Relaxed structures from a DFT study of C on Ga's site in Ga2O3 (R-3c); C relaxed off the site

They can include metastable forms, forms that only their symmetry keeps from distorting, and reference structures, such as a clean host or a free molecule. Many lattices were held, and may come from another functional.

A supercell with the defect (1 C, 31 Ga and 48 O atoms, charge +1), relaxed in r2SCAN:
80
Lattice="-4.9964 -8.6539 0 -9.9927 0 0 -4.9964 -2.8846 -8.9768" pbc="T T T"
Ga -10.051 -8.647 -8.731
Ga -7.468 -4.382 -8.731
Ga -12.453 -4.278 -8.732
Ga -14.986 -8.653 -8.637
O -9.329 -10.416 -7.866
O -13.919 -10.109 -7.852
O -16.778 -8.847 -7.852
O -9.259 -7.118 -7.855
O -14.262 -6.999 -7.851
O -11.526 -5.728 -7.856
O -9.187 -4.458 -7.855
O -14.346 -4.016 -7.867
O -6.296 -2.872 -7.866
O -11.75 -8.802 -7.849
O -6.483 -5.776 -7.85
C -4.993 -2.884 -7.85
O -11.74 -2.726 -7.849
Ga -7.519 -7.251 -7.023
Ga -12.509 -7.169 -7.023
Ga -9.944 -2.887 -7.023
Ga -9.99 -5.769 -6.426
Ga -17.471 -10.191 -6.344
Ga -12.415 -10.036 -6.345
Ga -15.076 -5.737 -6.344
O -8.279 -8.581 -5.662
O -13.279 -5.85 -5.66
O -8.414 -2.881 -5.66
O -15.694 -10.238 -5.616
O -13.264 -8.476 -5.616
O -16.004 -7.251 -5.614
O -10.996 -7.186 -5.61
O -8.259 -5.933 -5.611
O -10.717 -4.191 -5.61
O -10.801 -10.149 -5.469
O -5.793 -4.283 -5.47
O -13.379 -2.879 -5.47
Ga -14.987 -8.655 -4.788
Ga -9.997 -8.632 -4.763
Ga -12.467 -4.333 -4.762
Ga -7.508 -4.343 -4.763
Ga -4.995 -2.884 -4.367
Ga -12.5 -7.205 -4.195
Ga -7.491 -7.222 -4.195
Ga -9.981 -2.878 -4.195
O -6.512 -8.679 -3.378
O -14.249 -7.324 -3.376
O -9.213 -7.341 -3.359
O -11.743 -5.652 -3.357
O -9.016 -4.309 -3.359
O -9.21 -1.299 -3.377
O -11.506 -8.589 -3.315
O -6.79 -5.669 -3.314
O -4.011 -4.332 -3.322
O -11.675 -3.043 -3.314
O -6.739 -3.011 -3.321
O -4.232 -1.308 -3.321
Ga -5.037 -5.752 -2.585
Ga -2.49 -1.487 -2.585
Ga -7.456 -1.413 -2.586
Ga -9.991 -5.769 -2.547
Ga -14.987 -8.654 -1.989
Ga -9.935 -8.686 -1.955
Ga -12.545 -4.359 -1.955
Ga -7.492 -4.262 -1.955
O -13.233 -8.75 -1.136
O -10.659 -7.101 -1.108
O -5.79 -7.091 -1.135
O -8.505 -5.682 -1.106
O -10.808 -4.527 -1.108
O -5.766 -4.456 -1.107
O -3.249 -2.77 -1.106
O -10.948 -1.47 -1.135
O -5.968 -1.43 -1.106
O -8.188 -8.776 -1.049
O -13.495 -5.828 -1.046
O -8.289 -2.705 -1.048
Ga -12.381 -7.217 -0.369
Ga -7.542 -7.116 -0.369
Ga -10.05 -2.975 -0.369
Ga -4.995 -2.885 -0.294

A supercell with the defect (1 C, 63 Ga and 96 O atoms, charge +1), relaxed in r2SCAN:
160
Lattice="9.9927 -5.7693 -4.4884 0 11.5386 -4.4884 9.9927 5.7693 4.4884" pbc="T T T"
O 10.634 4.638 -7.892
O 8.692 5.78 -7.893
C 9.993 5.769 -7.875
O 10.652 6.891 -7.893
Ga 9.913 2.918 -6.336
Ga 12.502 7.127 -6.336
Ga 7.563 7.264 -6.336
O 11.701 2.785 -5.654
O 6.553 5.782 -5.654
O 11.723 8.742 -5.654
O 11.711 0.134 -5.613
O 8.987 1.417 -5.604
O 4.253 7.099 -5.613
O 14.265 7.075 -5.604
O 6.726 8.817 -5.604
O 14.014 10.075 -5.613
O 9.192 4.381 -5.49
O 11.595 5.771 -5.49
O 9.19 7.157 -5.49
Ga 9.979 -0.009 -4.774
Ga 7.483 4.327 -4.753
Ga 12.496 4.318 -4.753
Ga 15.004 8.647 -4.774
Ga 4.995 8.671 -4.773
Ga 9.998 8.664 -4.753
Ga 9.993 5.769 -4.368
Ga 9.932 -2.874 -4.251
Ga 17.509 10.039 -4.251
Ga 2.537 10.144 -4.251
Ga 7.484 1.435 -4.184
Ga 12.484 1.421 -4.189
Ga 4.982 5.786 -4.189
Ga 15.001 5.764 -4.184
Ga 7.493 10.109 -4.184
Ga 12.513 10.101 -4.189
O 8.245 -3.059 -3.37
O 13.174 -3.085 -3.376
O 10.734 -1.366 -3.372
O 5.764 -1.322 -3.369
O 8.478 -0.019 -3.372
O 13.462 -0.026 -3.36
O 5.748 1.312 -3.372
O 10.745 1.295 -3.369
O 13.245 2.991 -3.375
O 5.96 4.343 -3.375
O 15.976 4.322 -3.372
O 3.24 5.663 -3.36
O 0.735 7.441 -3.376
O 5.742 7.356 -3.369
O 15.763 7.352 -3.373
O 3.443 8.696 -3.371
O 13.492 8.658 -3.369
O 18.513 8.67 -3.371
O 5.738 9.975 -3.372
O 10.774 9.975 -3.375
O 15.802 9.979 -3.372
O 3.221 11.697 -3.37
O 8.256 11.675 -3.373
O 13.278 11.671 -3.36
O 16.07 12.951 -3.376
O 15.744 1.297 -3.34
O 3.245 3.026 -3.341
O 8.219 2.977 -3.311
O 10.984 4.326 -3.341
O 8.248 5.633 -3.341
O 13.299 5.629 -3.311
O 10.748 7.349 -3.341
O 8.462 8.702 -3.311
O 10.991 12.985 -3.341
Ga 9.986 2.895 -2.56
Ga 7.507 7.213 -2.559
Ga 12.485 7.201 -2.559
Ga 12.475 -1.482 -2.538
Ga 7.502 -1.445 -2.531
Ga 5.007 2.896 -2.545
Ga 14.975 2.888 -2.545
Ga 2.472 7.246 -2.537
Ga 17.486 7.22 -2.531
Ga 4.991 11.533 -2.531
Ga 9.997 11.525 -2.545
Ga 15.032 11.544 -2.537
Ga 5.025 -0.001 -1.982
Ga 17.474 4.353 -1.982
Ga 7.479 12.957 -1.982
Ga 9.992 -0.004 -1.939
Ga 14.993 -0.015 -1.939
Ga 2.484 4.331 -1.94
Ga 7.506 4.343 -1.948
Ga 12.472 4.329 -1.948
Ga 10.001 8.637 -1.948
Ga 4.993 8.656 -1.938
Ga 14.993 8.656 -1.939
Ga 12.502 12.992 -1.94
O 4.015 -1.424 -1.135
O 9.008 -1.437 -1.121
O 11.74 -0.151 -1.122
O 6.743 -0.117 -1.128
O 16.777 -0.135 -1.072
O 4.282 1.572 -1.14
O 9.248 1.567 -1.118
O 14.251 1.557 -1.097
O 1.487 2.846 -1.073
O 6.502 2.909 -1.11
O 11.521 2.867 -1.109
O 16.483 2.922 -1.14
O 4.215 4.188 -1.097
O 9.24 4.187 -1.109
O 14.215 4.177 -1.11
O 19.211 4.189 -1.135
O 6.715 5.897 -1.108
O 11.739 5.909 -1.109
O 16.715 5.898 -1.128
O 3.992 7.216 -1.121
O 8.999 7.212 -1.109
O 14.005 7.226 -1.118
O 6.725 8.515 -1.117
O 11.742 8.544 -1.108
O 16.726 8.52 -1.121
O 4.244 10.226 -1.121
O 9.26 10.223 -1.11
O 14.246 10.243 -1.122
O 6.52 11.527 -1.128
O 11.512 11.564 -1.097
O 9.213 12.814 -1.14
O 6.752 14.543 -1.135
O 11.714 14.597 -1.072
Ga 2.583 1.445 -0.366
Ga 17.443 1.514 -0.366
Ga 9.953 14.349 -0.366
Ga 12.499 1.428 -0.292
Ga 7.499 1.456 -0.321
Ga 4.98 5.77 -0.292
Ga 9.993 5.77 -0.339
Ga 14.975 5.766 -0.321
Ga 7.505 10.086 -0.32
Ga 12.5 10.11 -0.292
Ga 4.989 2.884 0.305
Ga 10.006 2.876 0.277
Ga 14.994 2.879 0.305
Ga 7.481 7.205 0.278
Ga 12.492 7.227 0.278
Ga 9.996 11.546 0.305
O 5.966 1.44 1.12
O 8.26 2.742 1.111
O 10.762 4.456 1.115
O 8.472 5.76 1.116
O 13.481 5.781 1.111
O 10.746 7.092 1.116
O 8.239 8.784 1.111
O 8.257 11.422 1.12
O 13.262 2.751 1.15
O 5.744 4.448 1.15
O 10.973 10.11 1.15
Ga 7.504 4.307 1.911
Ga 12.503 4.345 1.911
Ga 9.971 8.656 1.911
Ga 9.993 5.769 2.472
O 9.038 4.299 3.337
O 11.744 5.677 3.337
O 9.197 7.332 3.337

A supercell with the defect (1 C, 31 Ga and 48 O atoms, charge +1), relaxed in HSE06:
80
Lattice="-4.9859 -8.6358 0 -9.9717 0 0 -4.9859 -2.8786 -8.9693" pbc="T T T"
Ga -10.035 -8.626 -8.73
Ga -7.455 -4.377 -8.73
Ga -12.424 -4.267 -8.731
Ga -14.957 -8.634 -8.633
O -9.317 -10.396 -7.866
O -13.895 -10.085 -7.853
O -16.74 -8.826 -7.854
O -9.241 -7.106 -7.854
O -14.233 -6.989 -7.852
O -11.507 -5.715 -7.855
O -9.167 -4.446 -7.854
O -14.317 -4.002 -7.867
O -6.279 -2.869 -7.866
C -4.985 -2.878 -7.851
O -11.727 -8.782 -7.846
O -6.472 -5.764 -7.847
O -11.716 -2.72 -7.847
Ga -12.488 -7.151 -7.027
Ga -7.506 -7.24 -7.027
Ga -9.921 -2.88 -7.027
Ga -9.971 -5.757 -6.422
Ga -17.433 -10.175 -6.337
Ga -12.388 -10.01 -6.338
Ga -15.052 -5.725 -6.337
O -8.263 -8.569 -5.666
O -13.259 -5.836 -5.663
O -8.394 -2.871 -5.663
O -15.663 -10.216 -5.615
O -13.239 -8.46 -5.614
O -15.972 -7.236 -5.613
O -10.974 -7.171 -5.612
O -8.245 -5.92 -5.613
O -10.696 -4.184 -5.612
O -10.783 -10.124 -5.462
O -5.785 -4.278 -5.462
O -13.348 -2.873 -5.462
Ga -14.958 -8.637 -4.793
Ga -9.975 -8.613 -4.77
Ga -12.442 -4.327 -4.769
Ga -7.497 -4.333 -4.77
Ga -4.986 -2.879 -4.369
Ga -12.475 -7.192 -4.193
Ga -7.476 -7.206 -4.192
Ga -9.963 -2.871 -4.193
O -6.502 -8.66 -3.38
O -14.22 -7.307 -3.378
O -9.195 -7.324 -3.366
O -11.718 -5.642 -3.364
O -9.001 -4.301 -3.365
O -9.192 -1.298 -3.379
O -11.487 -8.573 -3.318
O -6.774 -5.66 -3.317
O -4.004 -4.326 -3.32
O -11.651 -3.033 -3.317
O -6.73 -3.002 -3.32
O -4.222 -1.304 -3.32
Ga -9.971 -5.757 -2.557
Ga -5.028 -5.74 -2.595
Ga -2.485 -1.483 -2.595
Ga -7.443 -1.409 -2.595
Ga -9.915 -8.67 -1.957
Ga -14.957 -8.635 -1.988
Ga -12.522 -4.35 -1.956
Ga -7.477 -4.251 -1.957
O -8.173 -8.755 -1.051
O -13.207 -8.729 -1.14
O -10.64 -7.088 -1.116
O -5.782 -7.077 -1.139
O -8.486 -5.671 -1.115
O -10.787 -4.515 -1.117
O -5.757 -4.444 -1.11
O -3.245 -2.767 -1.109
O -10.925 -1.469 -1.139
O -5.953 -1.427 -1.109
O -13.466 -5.817 -1.049
O -8.276 -2.701 -1.05
Ga -12.355 -7.201 -0.379
Ga -7.53 -7.1 -0.38
Ga -10.031 -2.971 -0.38
Ga -4.986 -2.879 -0.303

A supercell with the defect (1 C, 31 Ga and 48 O atoms, charge +1), relaxed in PBEsol:
80
Lattice="-5.0039 -8.667 0 -10.0078 0 0 -5.0039 -2.889 -8.9679" pbc="T T T"
Ga -10.069 -8.662 -8.722
Ga -7.479 -4.388 -8.722
Ga -12.474 -4.283 -8.723
Ga -15.011 -8.665 -8.624
O -9.342 -10.432 -7.863
O -9.277 -7.127 -7.853
O -11.543 -5.736 -7.855
O -9.203 -4.466 -7.853
O -14.372 -4.025 -7.865
O -6.308 -2.873 -7.864
O -13.939 -10.122 -7.848
O -16.804 -8.862 -7.848
O -11.771 -8.816 -7.845
O -14.288 -7.007 -7.846
O -6.492 -5.786 -7.847
C -5.003 -2.888 -7.849
O -11.761 -2.727 -7.846
Ga -7.533 -7.264 -7.03
Ga -12.531 -7.178 -7.03
Ga -9.959 -2.892 -7.03
Ga -10.007 -5.778 -6.417
Ga -17.499 -10.209 -6.335
Ga -12.434 -10.049 -6.336
Ga -15.103 -5.745 -6.335
O -8.294 -8.596 -5.665
O -13.302 -5.86 -5.662
O -8.428 -2.885 -5.662
O -15.718 -10.257 -5.616
O -13.285 -8.487 -5.615
O -16.033 -7.261 -5.613
O -11.018 -7.196 -5.61
O -8.272 -5.946 -5.612
O -10.733 -4.196 -5.611
O -10.816 -10.167 -5.471
O -5.803 -4.285 -5.471
O -13.405 -2.886 -5.471
Ga -15.012 -8.668 -4.798
Ga -10.015 -8.645 -4.772
Ga -7.521 -4.351 -4.772
Ga -12.487 -4.339 -4.771
Ga -5.004 -2.889 -4.364
Ga -12.521 -7.215 -4.189
Ga -7.504 -7.234 -4.188
Ga -9.997 -2.881 -4.189
O -6.521 -8.693 -3.381
O -9.23 -7.353 -3.361
O -14.274 -7.336 -3.378
O -11.764 -5.658 -3.359
O -9.029 -4.316 -3.362
O -9.227 -1.298 -3.38
O -11.524 -8.601 -3.317
O -6.804 -5.677 -3.315
O -4.016 -4.339 -3.324
O -11.694 -3.048 -3.315
O -6.752 -3.017 -3.323
O -4.241 -1.308 -3.324
Ga -10.007 -5.778 -2.557
Ga -5.047 -5.76 -2.598
Ga -2.495 -1.489 -2.598
Ga -7.469 -1.414 -2.599
Ga -15.011 -8.666 -1.984
Ga -9.951 -8.7 -1.951
Ga -12.566 -4.365 -1.95
Ga -7.505 -4.267 -1.951
O -13.252 -8.764 -1.142
O -8.199 -8.79 -1.053
O -10.675 -7.111 -1.112
O -5.801 -7.1 -1.141
O -8.521 -5.69 -1.11
O -10.824 -4.536 -1.113
O -5.774 -4.465 -1.112
O -3.255 -2.772 -1.111
O -8.304 -2.707 -1.052
O -10.968 -1.473 -1.14
O -5.981 -1.433 -1.111
O -13.519 -5.838 -1.049
Ga -12.401 -7.228 -0.381
Ga -7.555 -7.127 -0.381
Ga -10.067 -2.979 -0.381
Ga -5.004 -2.889 -0.308
